CaRh2GaGe (P4/nmm)

The starting structure is a calculated one from the Open Quantum Materials Database.

Method
r2SCAN: meta-GGA DFT (VASP), gave the structure
HSE06: hybrid DFT (VASP), at the r2SCAN geometry
PBEsol: plane-wave DFT (GPAW), relaxed for itself
PET-OMAD-S: machine-learned potential, relaxed for itself

Computing times, on virtual CPUs of a shared AMD EPYC server
Method | k-points | One run
r2SCAN (VASP) | 8×8×3 | not given
r2SCAN (GPAW) | 8×8×3 | 2.8 min on 8 CPUs
PBEsol (GPAW) | 8×8×3 | 2.6 min on 2 CPUs
r2SCAN-L (VASP) | 8×8×3 | not given
HSE06 (VASP) | 8×8×4 | not given
PET-OMAD-S | n/a | under 1 s on 1 CPU
One run is the wall time to compute the 10-atom cell from scratch, at fixed geometry with those k-points, plus any analysis of its bands, orbitals and charges, which differs between methods. HSE06 (VASP) takes its exact exchange from every second k-point along each axis.

HSE06 tends to make a metal's bands too wide and its moments too large, so a GGA is often nearer to measurement. The density of states is a broadened average over interpolated bands, and can be 20% or more from the value at the Fermi level itself.

Properties
Property | Method and value
Formation energy (eV/atom) | r2SCAN gives −0.830, PBEsol gives −0.776, PET-OMAD-S gives −0.774
Volume per atom (Å³) | r2SCAN gives 17.82, PBEsol gives 17.62, PET-OMAD-S gives 17.47
Bulk modulus (GPa) | PBEsol gives 126, PET-OMAD-S gives 120
Density of states at E_F (states/eV per atom) | r2SCAN gives 0.38, HSE06 gives 0.30, PBEsol gives 0.40
Shear modulus (GPa) | PBEsol gives 37, PET-OMAD-S gives 33
Debye temperature from elasticity (K) | PBEsol gives 289, PET-OMAD-S gives 273
Highest phonon at Γ (cm⁻¹) | PBEsol gives 270, PET-OMAD-S gives 265

It has no band gap in r2SCAN. It has none in HSE06 either.

Stability
At 0 K, PBEsol finds no imaginary vibration at the zone centre.

Structure
The crystal is tetragonal, P4/nmm (No. 129, origin choice 1), with a = 4.169 Å, c = 10.252 Å. Its sites are Ca 2c (1/2, 0, 0.2483); Ga 2b (0, 0, 1/2); Ge 2c (0, 1/2, 0.1262); Rh 2a (0, 0, 0), 2c (0, 1/2, 0.3644).